Relaxed structures: In5Ga2P4As3

Biaxial strain was applied to In5Ga2P4As3 in the (11-20) plane. Positive strain is tensile. Indices refer to the conventional cell of the ordered crystal (R3m). The atoms and the rest of the lattice relaxed, so that the only stress is the imposed one.

In5Ga2P4As3 (R3m), +1% biaxial strain in the (11-20) plane, relaxed in PBE (VASP):
{"group": "Cm", "cell": {"a": 7.335, "b": 4.165, "c": 24.43, "beta": 95.74}, "sites": [["As", "2a", 0.1825, 0.5, 0.0452], ["As", "2a", 0.3239, 0.5, 0.4692], ["As", "2a", 0.4659, 0.5, 0.8936], ["Ga", "2a", 0.2163, 0.5, 0.1483], ["Ga", "2a", 0.3576, 0.5, 0.572], ["In", "2a", 0.0684, 0.5, 0.7084], ["In", "2a", 0.1414, 0, 0.4279], ["In", "2a", 0.2829, 0, 0.8516], ["In", "2a", 0.4272, 0, 0.2847], ["In", "2a", 0.4998, 0.5, 0.0038], ["P", "2a", 0.0342, 0.5, 0.6013], ["P", "2a", 0.1078, 0, 0.3214], ["P", "2a", 0.2491, 0, 0.7452], ["P", "2a", 0.393, 0, 0.1775]]}

In5Ga2P4As3 (R3m), +2% biaxial strain in the (11-20) plane, relaxed in PBE (VASP):
{"group": "Cm", "cell": {"a": 7.408, "b": 4.142, "c": 24.672, "beta": 95.74}, "sites": [["As", "2a", 0.1832, 0.5, 0.0453], ["As", "2a", 0.3246, 0.5, 0.4693], ["As", "2a", 0.4667, 0.5, 0.8936], ["Ga", "2a", 0.2167, 0.5, 0.1481], ["Ga", "2a", 0.358, 0.5, 0.5718], ["In", "2a", 0.0674, 0.5, 0.7083], ["In", "2a", 0.1405, 0, 0.4277], ["In", "2a", 0.2818, 0, 0.8515], ["In", "2a", 0.4263, 0, 0.2846], ["In", "2a", 0.4987, 0.5, 0.0036], ["P", "2a", 0.0347, 0.5, 0.6015], ["P", "2a", 0.1084, 0, 0.3215], ["P", "2a", 0.2497, 0, 0.7454], ["P", "2a", 0.3934, 0, 0.1777]]}

In5Ga2P4As3 (R3m), +3% biaxial strain in the (11-20) plane, relaxed in PBE (VASP):
{"group": "Cm", "cell": {"a": 7.48, "b": 4.12, "c": 24.914, "beta": 95.74}, "sites": [["As", "2a", 0.1837, 0.5, 0.0454], ["As", "2a", 0.3253, 0.5, 0.4693], ["As", "2a", 0.4675, 0.5, 0.8937], ["Ga", "2a", 0.2172, 0.5, 0.1481], ["Ga", "2a", 0.3585, 0.5, 0.5716], ["In", "2a", 0.0666, 0.5, 0.7081], ["In", "2a", 0.1395, 0, 0.4276], ["In", "2a", 0.2809, 0, 0.8513], ["In", "2a", 0.4254, 0, 0.2846], ["In", "2a", 0.4976, 0.5, 0.0035], ["P", "2a", 0.035, 0.5, 0.6017], ["P", "2a", 0.1088, 0, 0.3217], ["P", "2a", 0.2502, 0, 0.7455], ["P", "2a", 0.3937, 0, 0.1779]]}

In5Ga2P4As3 (R3m), +3% biaxial strain in the (11-20) plane, other dimensions held, relaxed in PBE (VASP):
{"group": "Cm", "cell": {"a": 7.48, "b": 4.193, "c": 24.914, "beta": 95.74}, "sites": [["As", "2a", 0.183, 0.5, 0.045], ["As", "2a", 0.3244, 0.5, 0.469], ["As", "2a", 0.4664, 0.5, 0.8934], ["Ga", "2a", 0.2169, 0.5, 0.148], ["Ga", "2a", 0.3581, 0.5, 0.5716], ["In", "2a", 0.0676, 0.5, 0.7085], ["In", "2a", 0.1409, 0, 0.4279], ["In", "2a", 0.2821, 0, 0.8515], ["In", "2a", 0.4266, 0, 0.2849], ["In", "2a", 0.4991, 0.5, 0.0037], ["P", "2a", 0.0343, 0.5, 0.6017], ["P", "2a", 0.1081, 0, 0.3216], ["P", "2a", 0.2493, 0, 0.7454], ["P", "2a", 0.3931, 0, 0.1779]]}
